Relaxed structures: Sc3GaN4

The amount of Zr in Sc3GaN4 was varied, by putting it in place of one Sc atom (site 3 of 4) in cells of 32 and 16 atoms. In each cell the atoms and the lattice relaxed.

Sc3GaN4 (Pmmm), relaxed in HSE06:
{"group": "Pmmm", "cell": {"a": 3.129, "b": 4.457, "c": 12.473}, "sites": [["Ga", "2q", 0, 0, 0.1236], ["N", "1b", 0.5, 0, 0], ["N", "1d", 0.5, 0, 0.5], ["N", "2r", 0, 0.5, 0.1234], ["N", "2r", 0, 0.5, 0.373], ["N", "2s", 0.5, 0, 0.2431], ["Sc", "1f", 0.5, 0.5, 0], ["Sc", "1h", 0.5, 0.5, 0.5], ["Sc", "2q", 0, 0, 0.3718], ["Sc", "2t", 0.5, 0.5, 0.2449]]}

Zr substituting for Sc (site 3 of 4) in Sc3GaN4 (Pmmm), 8.33% Zr, relaxed in r2SCAN:
32
Lattice="-3.1381 4.4741 0 -3.1381 -4.4741 0 -3.1381 0 12.5365" pbc="T T T"
Sc -4.707 -2.237 0.037
Sc -4.707 2.237 0.014
N -3.137 -2.237 1.539
N -3.139 2.237 1.539
Ga -6.276 0 1.588
Ga -3.138 0 1.588
N -4.707 0 3.021
N -1.569 0 3.021
Sc -4.707 -2.237 3.092
Sc -4.707 2.237 3.084
N -3.138 -2.237 4.666
Sc -6.276 0 4.669
Sc -3.138 0 4.669
N -3.138 2.237 4.666
Sc -4.707 2.237 6.239
Sc -4.707 -2.237 6.252
N -4.707 -0.002 6.261
N -1.569 0.002 6.261
Sc -6.276 0 7.835
Sc -3.138 0 7.835
N -6.282 -2.237 7.874
N -6.27 2.237 7.874
Zr -4.707 2.237 9.45
Sc -4.707 -2.237 9.451
N -7.845 -0.01 9.498
N -4.707 0.01 9.498
N -6.279 -2.237 10.989
Ga -6.276 0 11.034
Ga -3.138 0 11.034
N -6.273 2.237 10.989
N -7.845 0.001 12.507
N -4.707 -0.001 12.507

Zr substituting for Sc (site 3 of 4) in Sc3GaN4 (Pmmm), 8.33% Zr, relaxed in PBEsol:
32
Lattice="-3.1222 4.4515 0 -3.1222 -4.4515 0 -3.1222 0 12.464" pbc="T T T"
Sc -4.683 -2.226 0.036
Sc -4.683 2.226 0.015
N -3.122 -2.226 1.533
N -3.123 2.226 1.533
Ga -6.244 0 1.58
Ga -3.122 0 1.58
N -4.683 0 3.02
N -1.561 0 3.02
Sc -4.683 -2.226 3.08
Sc -4.683 2.226 3.073
N -3.122 -2.226 4.641
Sc -6.244 0 4.642
Sc -3.122 0 4.642
N -3.122 2.226 4.641
Sc -4.683 -2.226 6.216
N -4.683 -0.001 6.226
N -1.561 0.001 6.226
Sc -4.683 2.226 6.204
N -6.249 -2.226 7.825
Sc -6.244 0 7.788
Sc -3.122 0 7.788
N -6.24 2.226 7.825
Sc -4.683 -2.226 9.39
N -7.805 -0.009 9.43
N -4.683 0.009 9.43
Zr -4.683 2.226 9.389
N -6.246 -2.226 10.926
N -6.243 2.226 10.926
Ga -6.244 0 10.964
Ga -3.122 0 10.964
N -7.805 0 12.437
N -4.683 0 12.437

Zr substituting for Sc (site 3 of 4) in Sc3GaN4 (Pmmm), 8.33% Zr, relaxed in HSE06:
32
Lattice="-3.1305 4.4624 0 -3.1305 -4.4624 0 -3.1305 0 12.5077" pbc="T T T"
Sc -4.696 -2.231 0.037
Sc -4.696 2.231 0.015
N -3.13 -2.231 1.536
N -3.131 2.231 1.536
Ga -6.261 0 1.587
Ga -3.131 0 1.587
N -4.696 0 3.015
N -1.565 0 3.015
Sc -4.696 -2.231 3.084
Sc -4.696 2.231 3.076
N -3.131 -2.231 4.655
Sc -6.261 0 4.666
Sc -3.131 0 4.666
N -3.13 2.231 4.655
Sc -4.696 -2.231 6.237
N -4.696 -0.002 6.247
N -1.565 0.002 6.247
Sc -4.696 2.231 6.225
Sc -6.261 0 7.816
Sc -3.131 0 7.816
N -6.27 -2.231 7.857
N -6.252 2.231 7.857
Sc -4.696 -2.231 9.432
Zr -4.696 2.231 9.43
N -7.826 -0.012 9.47
N -4.696 0.012 9.47
N -6.265 -2.231 10.962
Ga -6.261 0 11.006
Ga -3.131 0 11.006
N -6.257 2.231 10.962
N -7.826 0.001 12.477
N -4.696 -0.001 12.477

Zr substituting for Sc (site 3 of 4) in Sc3GaN4 (Pmmm), 16.7% Zr, relaxed in r2SCAN:
16
Lattice="3.1446 0 0 0 4.4783 0 0 0 12.5737" pbc="T T T"
Sc 1.572 2.239 0.037
N 0 2.239 1.543
Ga 0 0 1.628
N 1.572 0 3.021
Sc 1.572 2.239 3.108
Sc 0 0 4.693
N 0 2.239 4.667
N 1.572 0 6.265
Sc 1.572 2.239 6.258
Sc 0 0 7.833
N 0 2.239 7.884
N 1.572 0 9.528
Zr 1.572 2.239 9.459
N 0 2.239 11.027
Ga 0 0 11.112
N 1.572 0 12.527

Zr substituting for Sc (site 3 of 4) in Sc3GaN4 (Pmmm), 16.7% Zr, relaxed in PBEsol:
16
Lattice="3.1285 0 0 0 4.456 0 0 0 12.4992" pbc="T T T"
Sc 1.564 2.228 0.038
N 0 2.228 1.535
Ga 0 0 1.617
N 1.564 0 3.019
Sc 1.564 2.228 3.097
N 0 2.228 4.641
Sc 0 0 4.664
N 1.564 0 6.229
Sc 1.564 2.228 6.22
Sc 0 0 7.786
N 0 2.228 7.832
Zr 1.564 2.228 9.396
N 1.564 0 9.46
Ga 0 0 11.039
N 0 2.228 10.96
N 1.564 0 12.458
